Relaxed structures: WB2

The amount of Cl in WB2 was varied, by putting it in place of one B atom (site 3 of 3) in cells of 36 and 12 atoms. In each cell the atoms and the lattice relaxed.

Cl substituting for B (site 3 of 3) in WB2 (P63/mmc), 4.17% Cl, relaxed in PBE (VASP):
{"group": "P31m", "cell": {"a": 5.168, "c": 16.726}, "sites": [["B", "1a", 0, 0, 0.0091], ["B", "1a", 0, 0, 0.4739], ["B", "2b", "1/3", "2/3", 0.0108], ["B", "2b", "1/3", "2/3", 0.4727], ["B", "2b", "1/3", "2/3", 0.8186], ["B", "3c", 0, 0.3323, 0.0471], ["B", "3c", 0, 0.3337, 0.2405], ["B", "3c", 0, 0.3341, 0.4349], ["B", "3c", 0, 0.6549, 0.8259], ["B", "3c", 0, 0.6668, 0.2406], ["Cl", "1a", 0, 0, 0.6711], ["W", "1a", 0, 0, 0.1437], ["W", "1a", 0, 0, 0.3389], ["W", "2b", "1/3", "2/3", 0.142], ["W", "2b", "1/3", "2/3", 0.3374], ["W", "3c", 0, 0.3243, 0.9136], ["W", "3c", 0, 0.3418, 0.5632]]}

Cl substituting for B (site 3 of 3) in WB2 (P63/mmc), 12.5% Cl, relaxed in PBE (VASP) (doubtful):
12
Lattice="1.4858 0 2.5735 -2.9716 0 0 0 -18.3354 0" pbc="T T T"
B -0.014 -13.972 0.155
Cl -0.014 -4.408 0.155
B -0.014 -2.703 0.155
B -1.5 -17.213 1.013
B -1.5 -13.924 1.013
B -1.5 -10.671 1.013
W -1.5 -8.535 1.013
W -1.5 -1.061 1.013
B -0.014 -17.844 1.871
W -0.014 -15.6 1.871
W -0.014 -12.298 1.871
B -0.014 -10.053 1.871
